Orthorhombic Ta2NbN3 from first principles

The starting structure is that of TaN (P-62m), with 1/3 of the Ta replaced by Nb in one ordered arrangement.

Quantum ESPRESSO relaxed the cell in PBEsol, with GBRV 1.5 ultrasoft PBEsol pseudopotentials, cutoffs of 50 Ry for the orbitals and 400 Ry for the density, and Gaussian smearing of 0.1 eV. A copy was also relaxed with the machine-learned potential PET-OMat-S.

Computing times, on virtual CPUs of a shared server
Method | k-points | One run
PBEsol (Quantum ESPRESSO) | 11×4×6 | 3.4 min on 8 CPUs
PET-OMat-S | n/a | under 1 s on 1 CPU
One run is the wall time to compute the 12-atom cell from scratch, at fixed geometry with those k-points, plus any analysis of its bands, orbitals and charges, which differs between methods.

The density of states is a broadened average over interpolated bands, and can be 20% or more from the value at the Fermi level itself.

data_Ta2NbN3
_symmetry_space_group_name_H-M 'Pmm2'
_symmetry_Int_Tables_number 25
_cell_length_a 2.892
_cell_length_b 8.982
_cell_length_c 5.186
_cell_angle_alpha 90
_cell_angle_beta 90
_cell_angle_gamma 90
loop_
_atom_site_label
_atom_site_fract_x
_atom_site_fract_y
_atom_site_fract_z
N1 0 0.1952 0.1981
N2 0 0 0.6083
N3 0 0.3033 0.6936
N4 0 0.5 0.1083
Nb1 0.5 0.3333 0.0001
Ta1 0 0 0.0013
Ta2 0.5 0.1664 0.4998
Ta3 0 0.5 0.499

Formation energy (eV/atom): PBEsol gives −1.370, PET-OMat-S gives −1.143
Volume per atom (Å³): PBEsol gives 11.23, PET-OMat-S gives 11.64
Bulk modulus (GPa): PET-OMat-S gives 300
Density of states within 0.4 eV of E_F (states/eV per atom): PBEsol gives 0.12

It has no band gap in PBEsol, and the states at the Fermi level are mainly Ta d and Nb d.

At 0 K, PET-OMat-S finds no imaginary vibration in a supercell of 48 atoms.